Relaxed structures: Li2Mg4PtNi

In Li2Mg4PtNi, every Mg atom was replaced by Al, Zn, Ag or Cd. Each began in the structure of Li2Mg4PtNi, and the atoms and the lattice relaxed within its symmetry.

Li2Cd4PtNi (R-3m), relaxed in PBE (VASP):
{"group": "R-3m", "cell": {"a": 4.575, "c": 22.429}, "sites": [["Cd", "6c", 0, 0, 0.1286], ["Cd", "6c", 0, 0, 0.3792], ["Li", "6c", 0, 0, 0.2536], ["Ni", "3b", 0, 0, 0.5], ["Pt", "3a", 0, 0, 0]]}

Li2Ag4PtNi (R-3m), held on the lattice of Li2Mg4PtNi, relaxed in PBE (VASP):
{"group": "R-3m", "cell": {"a": 4.52, "c": 22.119}, "sites": [["Ag", "6c", 0, 0, 0.1291], ["Ag", "6c", 0, 0, 0.3803], ["Li", "6c", 0, 0, 0.255], ["Ni", "3b", 0, 0, 0.5], ["Pt", "3a", 0, 0, 0]]}
